Relaxed structures: CdSe

Biaxial strain was applied to CdSe in the (11-20) plane. Positive strain is tensile. The atoms and the rest of the lattice relaxed, so that the only stress is the imposed one.

CdSe (P63mc), relaxed in vdW-DF2 (VASP):
{"group": "P6_3mc", "cell": {"a": 4.498, "c": 7.38}, "sites": [["Cd", "2b", "1/3", "2/3", 0.0012], ["Se", "2b", "1/3", "2/3", 0.3756]]}

CdSe (P63mc), -0.5% biaxial strain in the (11-20) plane, relaxed in r2SCAN (VASP):
{"group": "Cmc2_1", "cell": {"a": 4.368, "b": 7.485, "c": 7.049}, "sites": [["Cd", "4a", 0, 0.3337, 0.0001], ["Se", "4a", 0, 0.3314, 0.6231]]}

CdSe (P63mc), -0.5% biaxial strain in the (11-20) plane, relaxed in PBEsol (Quantum ESPRESSO):
{"group": "Cmc2_1", "cell": {"a": 4.328, "b": 7.416, "c": 6.984}, "sites": [["Cd", "4a", 0, 0.3337, 0.0001], ["Se", "4a", 0, 0.3314, 0.6231]]}

CdSe (P63mc), -0.5% biaxial strain in the (11-20) plane, relaxed in PBEsol+D3(BJ) (GPAW):
{"group": "Cmc2_1", "cell": {"a": 4.274, "b": 7.323, "c": 6.911}, "sites": [["Cd", "4a", 0, 0.334, 0.9999], ["Se", "4a", 0, 0.331, 0.6233]]}

CdSe (P63mc), -0.5% biaxial strain in the (11-20) plane, relaxed in vdW-DF2 (VASP):
{"group": "Cmc2_1", "cell": {"a": 4.521, "b": 7.753, "c": 7.343}, "sites": [["Cd", "4a", 0, 0.3338, 0.9993], ["Se", "4a", 0, 0.3315, 0.6239]]}

CdSe (P63mc), -1% biaxial strain in the (11-20) plane, relaxed in r2SCAN (VASP):
{"group": "Cmc2_1", "cell": {"a": 4.394, "b": 7.448, "c": 7.014}, "sites": [["Cd", "4a", 0, 0.3343, 0.0007], ["Se", "4a", 0, 0.3292, 0.6225]]}

CdSe (P63mc), -1% biaxial strain in the (11-20) plane, relaxed in PBEsol (Quantum ESPRESSO):
{"group": "Cmc2_1", "cell": {"a": 4.353, "b": 7.379, "c": 6.949}, "sites": [["Cd", "4a", 0, 0.3343, 0.0007], ["Se", "4a", 0, 0.3292, 0.6225]]}

CdSe (P63mc), -1% biaxial strain in the (11-20) plane, relaxed in PBEsol+D3(BJ) (GPAW):
{"group": "Cmc2_1", "cell": {"a": 4.301, "b": 7.286, "c": 6.876}, "sites": [["Cd", "4a", 0, 0.3351, 0.0005], ["Se", "4a", 0, 0.3282, 0.6227]]}

CdSe (P63mc), -1% biaxial strain in the (11-20) plane, relaxed in vdW-DF2 (VASP):
{"group": "Cmc2_1", "cell": {"a": 4.546, "b": 7.714, "c": 7.306}, "sites": [["Cd", "4a", 0, 0.3344, 0.9998], ["Se", "4a", 0, 0.3295, 0.6234]]}

CdSe (P63mc), -1.5% biaxial strain in the (11-20) plane, relaxed in r2SCAN (VASP):
{"group": "Cmc2_1", "cell": {"a": 4.42, "b": 7.41, "c": 6.978}, "sites": [["Cd", "4a", 0, 0.3349, 0.0013], ["Se", "4a", 0, 0.3269, 0.6219]]}

CdSe (P63mc), -1.5% biaxial strain in the (11-20) plane, relaxed in PBEsol (Quantum ESPRESSO):
{"group": "Cmc2_1", "cell": {"a": 4.379, "b": 7.342, "c": 6.914}, "sites": [["Cd", "4a", 0, 0.3351, 0.0014], ["Se", "4a", 0, 0.3267, 0.6218]]}

CdSe (P63mc), -1.5% biaxial strain in the (11-20) plane, relaxed in PBEsol+D3(BJ) (GPAW):
{"group": "Cmc2_1", "cell": {"a": 4.329, "b": 7.25, "c": 6.841}, "sites": [["Cd", "4a", 0, 0.3365, 0.0012], ["Se", "4a", 0, 0.325, 0.622]]}

CdSe (P63mc), -1.5% biaxial strain in the (11-20) plane, relaxed in vdW-DF2 (VASP):
{"group": "Cmc2_1", "cell": {"a": 4.572, "b": 7.675, "c": 7.269}, "sites": [["Cd", "4a", 0, 0.3351, 0.0003], ["Se", "4a", 0, 0.3273, 0.6229]]}

CdSe (P63mc), -1.5% biaxial strain in the (11-20) plane, other dimensions held, relaxed in r2SCAN (VASP):
{"group": "Cmc2_1", "cell": {"a": 4.343, "b": 7.41, "c": 6.978}, "sites": [["Cd", "4a", 0, 0.3342, 0.0004], ["Se", "4a", 0, 0.3302, 0.6228]]}

CdSe (P63mc), -1.5% biaxial strain in the (11-20) plane, other dimensions held, relaxed in PBEsol (Quantum ESPRESSO):
{"group": "Cmc2_1", "cell": {"a": 4.303, "b": 7.342, "c": 6.914}, "sites": [["Cd", "4a", 0, 0.3343, 0.0004], ["Se", "4a", 0, 0.3301, 0.6228]]}

CdSe (P63mc), -1.5% biaxial strain in the (11-20) plane, other dimensions held, relaxed in PBEsol+D3(BJ) (GPAW):
{"group": "Cmc2_1", "cell": {"a": 4.249, "b": 7.25, "c": 6.841}, "sites": [["Cd", "4a", 0, 0.3351, 0.0001], ["Se", "4a", 0, 0.3292, 0.6231]]}

CdSe (P63mc), -1.5% biaxial strain in the (11-20) plane, other dimensions held, relaxed in vdW-DF2 (VASP):
{"group": "Cmc2_1", "cell": {"a": 4.499, "b": 7.675, "c": 7.269}, "sites": [["Cd", "4a", 0, 0.3342, 0.9995], ["Se", "4a", 0, 0.3303, 0.6237]]}
